Relaxed structures: Sb4O5Br2

The amount of Pb in Sb4O5Br2 was varied, by putting it in place of one Sb atom (4-fold site) in cells of 44 and 22 atoms. In each cell the atoms and the lattice relaxed.

Sb4O5Br2 (P21/c), relaxed in HSE06:
{"group": "P2_1/c", "cell": {"a": 6.684, "b": 5.187, "c": 13.732, "beta": 95.99}, "sites": [["Br", "4e", 0.4823, 0.702, 0.3838], ["O", "2a", 0, 0, 0], ["O", "4e", 0.0662, 0.671, 0.7117], ["O", "4e", 0.0674, 0.5042, 0.919], ["Sb", "4e", 0.1734, 0.7208, 0.0456], ["Sb", "4e", 0.1883, 0.106, 0.2959]]}

Pb substituting for Sb (4-fold site) in Sb4O5Br2 (P21/c), 6.25% Pb, relaxed in r2SCAN:
44
Lattice="-6.7733 5.1352 0.0163 -6.7974 -5.1695 -0.0996 4.9672 0.1682 13.5282" pbc="T T T"
O -7.141 -0.193 0.096
Pb -5.292 -1.302 0.63
Sb -5.698 3.701 0.613
O -7.355 2.528 1.132
O -7.178 -2.86 1.204
Br -10.358 1.153 1.531
Br -3.61 1.16 1.633
Sb -8.274 -1.896 2.547
Sb -1.618 -1.91 2.698
O -6.724 4.394 2.818
O -6.603 -0.848 2.948
Sb -6.103 -4.503 3.922
O -7.739 1.799 3.928
O -1.049 1.825 3.968
Sb -5.986 0.637 4.064
Br -4.133 3.765 5.039
Br -4.073 -1.313 5.23
O -0.406 -0.022 5.584
O -7.076 0.06 5.667
Sb -8.782 1.199 5.968
Sb -1.955 1.297 5.999
O -7.472 -2.603 6.616
O -0.993 -2.562 6.83
Sb -6.685 -1.08 7.458
Sb 0.076 -1.085 7.453
O -8.453 -0.051 7.701
O -1.54 0.134 7.823
Br -4.484 -3.628 8.23
Br -4.336 1.661 8.348
O -0.812 -1.58 9.514
Sb -2.576 -0.464 9.453
Sb -2.652 4.675 9.509
O -0.94 3.468 9.592
O -1.894 -4.156 10.393
O -1.885 0.916 10.682
Sb -6.979 2.026 10.676
Sb -0.194 2.068 10.789
Br -5.284 -0.88 11.798
Br 1.712 -0.787 11.841
O -1.14 -2.489 12.289
O -1.158 2.588 12.487
Sb -2.8 -3.43 12.939
Sb -2.937 1.53 12.902
O -1.9 5.176 13.347

Pb substituting for Sb (4-fold site) in Sb4O5Br2 (P21/c), 6.25% Pb, relaxed in PBEsol:
44
Lattice="-6.6694 5.0112 -0.0562 -6.6835 -5.0302 -0.1866 5.0458 0.1771 13.5952" pbc="T T T"
O -7.242 -0.369 0.176
Pb -5.173 -1.265 0.551
Sb -5.578 3.579 0.569
O -7.239 2.4 1.108
O -6.957 -2.882 1.166
Br -10.259 1.161 1.427
Br -3.509 1.178 1.585
Sb -8.104 -1.716 2.328
Sb -1.618 -1.804 2.695
O -6.571 4.319 2.677
O -6.372 -0.811 2.873
Sb -6.009 -4.261 3.77
O -7.629 1.796 3.885
O -1.105 1.846 3.926
Sb -5.804 0.72 3.973
Br -3.977 3.741 4.912
Br -3.864 -1.149 5.213
O -0.418 -0.039 5.491
O -6.852 0.141 5.609
Sb -8.635 1.2 5.9
Sb -1.881 1.378 5.979
O -7.054 -2.556 6.413
O -1.002 -2.465 6.952
Sb -6.425 -1.009 7.362
Sb 0.192 -0.99 7.374
O -8.288 -0.133 7.577
O -1.4 0.244 7.835
Br -4.368 -3.53 8.191
Br -4.184 1.718 8.328
Sb -2.428 -0.5 9.414
O -0.574 -1.449 9.516
Sb -2.537 4.535 9.534
O -0.817 3.36 9.633
O -1.778 -3.971 10.359
Sb -6.676 1.976 10.564
O -1.818 0.835 10.761
Sb -0.056 1.921 10.8
Br -5.024 -0.88 11.701
Br 1.898 -0.752 11.85
O -0.892 -2.398 12.282
O -0.919 2.338 12.593
Sb -2.579 -3.33 12.915
Sb -2.805 1.423 12.942
O -1.742 4.96 13.234

Pb substituting for Sb (4-fold site) in Sb4O5Br2 (P21/c), 12.5% Pb, relaxed in r2SCAN:
22
Lattice="0.0364 -5.0444 -0.1804 -7.1046 0.043 0.0716 2.1195 -0.5035 -13.1628" pbc="T T T"
O 1.6 -0.944 -12.842
Pb -3.23 -1.909 -12.567
O 1.874 -3.382 -11.869
Br -1.649 -4.288 -11.655
Sb 0.758 -1.929 -11.066
O -4.77 -1.088 -10.105
O 0.931 -3.52 -9.443
Sb -4.42 -4.471 -9.315
Br -1.526 -1.386 -8.217
O -5.443 -5.169 -7.695
Sb 0.009 -3.944 -7.605
O -5.887 -2.74 -6.556
O 0.204 -5.188 -5.737
Sb -5.221 -1.167 -5.684
Br -2.6 -3.683 -5.362
Sb -1.025 -0.764 -4.041
O -6.381 -1.892 -3.814
O -0.247 -4.531 -2.918
Sb -5.621 -3.471 -2.867
Br -3.582 -1.115 -1.799
O -6.196 -3.05 -1.021
Sb -0.936 -3.699 -0.481

Pb substituting for Sb (4-fold site) in Sb4O5Br2 (P21/c), 12.5% Pb, relaxed in PBEsol:
22
Lattice="0.0091 -4.9783 -0.1441 -6.7985 0.0094 -0.0307 1.8361 -0.3897 -13.2506" pbc="T T T"
O 1.252 -0.876 -12.951
Pb -3.35 -1.762 -12.747
O 1.62 -3.259 -11.939
Br -1.748 -4.129 -11.725
Sb 0.506 -1.86 -11.023
O -4.596 -1.041 -10.365
Sb -4.241 -4.395 -9.454
O 0.769 -3.384 -9.477
Br -1.895 -1.273 -8.253
O -5.325 -5.128 -7.872
Sb -0.145 -3.808 -7.599
O -5.603 -2.723 -6.688
Sb -4.975 -1.106 -5.864
O 0.086 -5.069 -5.748
Br -2.617 -3.492 -5.283
Sb -1.097 -0.734 -4.073
O -6.148 -1.861 -3.938
Sb -5.395 -3.455 -2.978
O -0.368 -4.439 -2.873
Br -3.382 -1.115 -1.958
O -5.917 -3.058 -1.103
Sb -0.995 -3.661 -0.465
